Relaxed structures: Pt5Ni4Cu

Films of Pt5Ni4Cu with (110) faces were cut to different thicknesses. Each has the bulk's composition, and bare surfaces. The in-plane lattice was held at the bulk's, and all atoms relaxed.

Pt5Ni4Cu (P4/mmm), spin-polarized, relaxed in r2SCAN+rVV10:
{"group": "P4/mmm", "cell": {"a": 2.711, "c": 17.74}, "sites": [["Cu", "1b", 0, 0, 0.5], ["Ni", "2g", 0, 0, 0.0994], ["Ni", "2g", 0, 0, 0.2991], ["Pt", "1c", 0.5, 0.5, 0], ["Pt", "2h", 0.5, 0.5, 0.1994], ["Pt", "2h", 0.5, 0.5, 0.3975]]}

The (110) surface of Pt5Ni4Cu (P4/mmm), 3.8 Å film, spin-polarized, relaxed in r2SCAN:
20
Lattice="17.8326 0 0 0 3.8466 0 0 0 14.9014" pbc="T T F"
Pt 0 0 6.501
Pt 3.482 0 6.501
Pt 7.059 0 6.516
Pt 10.774 0 6.516
Pt 14.351 0 6.501
Ni 1.778 1.923 6.557
Ni 5.32 1.923 6.587
Cu 8.916 1.923 6.554
Ni 12.513 1.923 6.587
Ni 16.054 1.923 6.557
Ni 1.778 0 8.344
Ni 5.32 0 8.315
Cu 8.916 0 8.348
Ni 12.513 0 8.315
Ni 16.054 0 8.344
Pt 0 1.923 8.4
Pt 3.482 1.923 8.401
Pt 7.059 1.923 8.385
Pt 10.774 1.923 8.385
Pt 14.351 1.923 8.401

The (110) surface of Pt5Ni4Cu (P4/mmm), 3.8 Å film, spin-polarized, relaxed in PBEsol:
20
Lattice="17.8865 0 0 0 3.8028 0 0 0 14.9014" pbc="T T F"
Pt 0 0 6.526
Pt 3.569 0 6.525
Pt 7.127 0 6.518
Pt 10.76 0 6.518
Pt 14.318 0 6.525
Cu 8.943 1.901 6.523
Ni 1.786 1.901 6.609
Ni 5.364 1.901 6.611
Ni 12.522 1.901 6.611
Ni 16.101 1.901 6.609
Ni 1.786 0 8.293
Ni 5.364 0 8.29
Ni 12.522 0 8.29
Ni 16.101 0 8.293
Cu 8.943 0 8.378
Pt 0 1.901 8.376
Pt 3.569 1.901 8.376
Pt 7.127 1.901 8.383
Pt 10.76 1.901 8.383
Pt 14.318 1.901 8.376

The (110) surface of Pt5Ni4Cu (P4/mmm), 5.7 Å film, spin-polarized, relaxed in r2SCAN:
30
Lattice="17.8326 0 0 0 3.8466 0 0 0 16.8028" pbc="T T F"
Pt 0 0 6.511
Pt 3.527 0 6.523
Pt 7.085 0 6.51
Pt 10.748 0 6.51
Pt 14.306 0 6.523
Ni 1.766 1.923 6.527
Ni 5.332 1.923 6.532
Cu 8.916 1.923 6.513
Ni 12.501 1.923 6.532
Ni 16.066 1.923 6.527
Ni 1.77 0 8.401
Ni 5.315 0 8.401
Cu 8.916 0 8.401
Ni 12.518 0 8.401
Ni 16.063 0 8.401
Pt 0 1.923 8.401
Pt 3.514 1.923 8.401
Pt 7.069 1.923 8.401
Pt 10.764 1.923 8.401
Pt 14.319 1.923 8.401
Pt 0 0 10.291
Pt 3.527 0 10.28
Pt 7.085 0 10.293
Pt 10.748 0 10.293
Pt 14.306 0 10.28
Ni 1.766 1.923 10.275
Ni 5.332 1.923 10.271
Cu 8.916 1.923 10.29
Ni 12.501 1.923 10.271
Ni 16.066 1.923 10.275

The (110) surface of Pt5Ni4Cu (P4/mmm), 5.7 Å film, spin-polarized, relaxed in PBEsol:
30
Lattice="17.8865 0 0 0 3.8028 0 0 0 16.8028" pbc="T T F"
Pt 0 0 6.542
Pt 3.565 0 6.544
Pt 7.102 0 6.531
Pt 10.785 0 6.531
Pt 14.322 0 6.544
Cu 8.943 1.901 6.496
Ni 1.781 1.901 6.588
Ni 5.343 1.901 6.606
Ni 12.543 1.901 6.606
Ni 16.106 1.901 6.588
Ni 1.78 0 8.401
Ni 5.345 0 8.401
Cu 8.943 0 8.401
Ni 12.542 0 8.401
Ni 16.106 0 8.401
Pt 0 1.901 8.401
Pt 3.557 1.901 8.401
Pt 7.142 1.901 8.401
Pt 10.744 1.901 8.401
Pt 14.329 1.901 8.401
Ni 1.781 1.901 10.215
Ni 5.343 1.901 10.197
Ni 12.543 1.901 10.197
Ni 16.106 1.901 10.215
Pt 0 0 10.261
Pt 3.565 0 10.259
Pt 7.102 0 10.272
Pt 10.785 0 10.272
Pt 14.322 0 10.259
Cu 8.943 1.901 10.307

The (110) surface of Pt5Ni4Cu (P4/mmm), 7.6 Å film, spin-polarized, relaxed in r2SCAN:
40
Lattice="17.8326 0 0 0 3.8466 0 0 0 18.7043" pbc="T T F"
Pt 0 0 6.503
Pt 3.564 0 6.516
Pt 7.121 0 6.491
Pt 10.712 0 6.491
Pt 14.269 0 6.516
Ni 1.772 1.923 6.539
Ni 5.354 1.923 6.497
Cu 8.916 1.923 6.477
Ni 12.479 1.923 6.497
Ni 16.061 1.923 6.539
Ni 1.771 0 8.366
Ni 5.324 0 8.375
Cu 8.916 0 8.381
Ni 12.509 0 8.375
Ni 16.061 0 8.366
Pt 0 1.923 8.393
Pt 3.531 1.923 8.396
Pt 7.075 1.923 8.393
Pt 10.758 1.923 8.393
Pt 14.301 1.923 8.396
Pt 0 0 10.311
Pt 3.531 0 10.308
Pt 7.075 0 10.311
Pt 10.758 0 10.311
Pt 14.301 0 10.308
Ni 1.771 1.923 10.338
Ni 5.324 1.923 10.329
Cu 8.916 1.923 10.324
Ni 12.509 1.923 10.329
Ni 16.061 1.923 10.338
Ni 1.772 0 12.165
Ni 5.354 0 12.207
Cu 8.916 0 12.228
Ni 12.479 0 12.207
Ni 16.061 0 12.165
Pt 0 1.923 12.201
Pt 3.564 1.923 12.188
Pt 7.121 1.923 12.213
Pt 10.712 1.923 12.213
Pt 14.269 1.923 12.188

The (110) surface of Pt5Ni4Cu (P4/mmm), 7.6 Å film, spin-polarized, relaxed in PBEsol:
40
Lattice="17.8865 0 0 0 3.8028 0 0 0 18.7043" pbc="T T F"
Pt 0 0 6.539
Pt 3.573 0 6.548
Pt 7.1 0 6.518
Pt 10.786 0 6.518
Pt 14.313 0 6.548
Cu 8.943 1.901 6.507
Ni 1.784 1.901 6.609
Ni 5.342 1.901 6.607
Ni 12.544 1.901 6.607
Ni 16.103 1.901 6.609
Ni 1.781 0 8.387
Ni 5.351 0 8.401
Cu 8.943 0 8.374
Ni 12.536 0 8.401
Ni 16.105 0 8.387
Pt 0 1.901 8.415
Pt 3.563 1.901 8.416
Pt 7.128 1.901 8.401
Pt 10.759 1.901 8.401
Pt 14.324 1.901 8.416
Pt 0 0 10.289
Pt 3.563 0 10.288
Pt 7.128 0 10.303
Pt 10.759 0 10.303
Pt 14.324 0 10.288
Ni 1.781 1.901 10.317
Ni 5.351 1.901 10.303
Cu 8.943 1.901 10.33
Ni 12.536 1.901 10.303
Ni 16.105 1.901 10.317
Ni 1.784 0 12.095
Ni 5.342 0 12.097
Ni 12.544 0 12.097
Ni 16.103 0 12.095
Cu 8.943 0 12.198
Pt 0 1.901 12.165
Pt 3.573 1.901 12.156
Pt 7.1 1.901 12.186
Pt 10.786 1.901 12.186
Pt 14.313 1.901 12.156

The (110) surface of Pt5Ni4Cu (P4/mmm), 7.6 Å film, spin-polarized, relaxed in r2SCAN+rVV10:
40
Lattice="17.7385 0 0 0 3.8338 0 0 0 18.7043" pbc="T T F"
Pt 0 0 6.509
Pt 3.545 0 6.522
Pt 7.085 0 6.496
Pt 10.654 0 6.496
Pt 14.193 0 6.522
Ni 1.764 1.917 6.54
Ni 5.326 1.917 6.501
Cu 8.869 1.917 6.476
Ni 12.412 1.917 6.501
Ni 15.975 1.917 6.54
Ni 1.762 0 8.369
Ni 5.297 0 8.377
Cu 8.869 0 8.385
Ni 12.441 0 8.377
Ni 15.976 0 8.369
Pt 0 1.917 8.396
Pt 3.515 1.917 8.399
Pt 7.04 1.917 8.395
Pt 10.698 1.917 8.395
Pt 14.224 1.917 8.399
Pt 0 0 10.308
Pt 3.515 0 10.305
Pt 7.04 0 10.309
Pt 10.698 0 10.309
Pt 14.224 0 10.305
Ni 1.762 1.917 10.336
Ni 5.297 1.917 10.327
Cu 8.869 1.917 10.32
Ni 12.441 1.917 10.327
Ni 15.976 1.917 10.336
Ni 1.764 0 12.164
Ni 5.326 0 12.203
Cu 8.869 0 12.228
Ni 12.412 0 12.203
Ni 15.975 0 12.164
Pt 0 1.917 12.195
Pt 3.545 1.917 12.183
Pt 7.085 1.917 12.209
Pt 10.654 1.917 12.209
Pt 14.193 1.917 12.183
